Orthorhombic Lu2FeB4 from first principles

The starting structure is that of Lu2FeC4 (Ibam), with C replaced by B.

VASP relaxed the atoms and the lattice in PBE, with PBE PAW potentials (B, Fe_pv, Lu_3), a 520 eV cutoff, Gaussian smearing of 0.1 eV and 6×6×6 k-points along the computed cell's own vectors. The spins are collinear and spin–orbit coupling is left out, so no moment has an orbital part. An atom's moment is the part within a sphere round it, so the atoms' moments needn't add up to the cell's. In a test, such moments on V to Ni lay typically 0.2 to 0.4 μB from measured ordered moments. In a test, a search of spin orders like the one below ended with antiparallel spins for three in four known antiferromagnets, and with parallel ones for seven in eight ferromagnets.

Computing times, on virtual CPUs of a shared Intel Xeon server
Method | k-points | Work | Runs | Total CPU time
PBE (VASP) | 6×6×6 | 1 cell of 14 atoms, relaxed | 7 | 4.9 h
A total includes any relaxation, mostly from another method's geometry, and further runs for band edges, spin states, other properties or references, whose cells and meshes can differ.

A machine-learned potential finds that the relaxed structure, once disturbed, distorts and gains about 445 meV per atom or more. The PBE formation energy is against the pure elements, each relaxed by the same method, and has no fitted corrections. In a test on known compounds, such values lay typically 0.05 eV per atom from measured enthalpies, and over 0.18 in one case of ten. It doesn't show whether the crystal is stable against other compounds.

The crystal is orthorhombic (Ibam). Its 14-atom cell in fractional coordinates:
a, b, c = 6.865, 6.865, 6.865 Å; α, β, γ = 111.75°, 84.06°, 137.12°
B 0.6379 0.1407 0.7786
B 0.3621 0.8593 0.2214
B 0.1379 0.3593 0.4971
B 0.8621 0.6407 0.5029
B 0.5916 0.3359 0.9275
B 0.4084 0.6641 0.0725
B 0.0916 0.1641 0.2557
B 0.9084 0.8359 0.7443
Fe 0.75 0.75 0
Fe 0.25 0.25 0
Lu 0.8647 0.3169 0.1816
Lu 0.1353 0.6831 0.8184
Lu 0.3647 0.1831 0.5478
Lu 0.6353 0.8169 0.4522

Spin moments in μB, in the same order of atoms:
PBE: 0.10 0.10 0.10 0.10 −0.06 −0.06 −0.06 −0.06 1.47 1.47 0.04 0.04 0.04 0.04

Net spin moment of the 14-atom cell: PBE gives 3.46 μB
Formation energy: PBE gives 0.005 eV/atom
Volume: PBE gives 14.08 Å³ per atom

In PBE the state given has parallel spins, and no gap or one of under 0.1 eV. Its spins started with sizes of 3 μB on Fe. The crystal was first relaxed from a start with parallel spins, and two other patterns of signs were then tried at that geometry. The first state is the one given. The nearest other had antiparallel spins that cancel, and lay 31 meV per atom of Fe above it. An order that wasn't tried may lie lower. The relaxation kept the symmetry of the atoms and their starting spins. Any distortions of under 0.02 Å were then averaged out.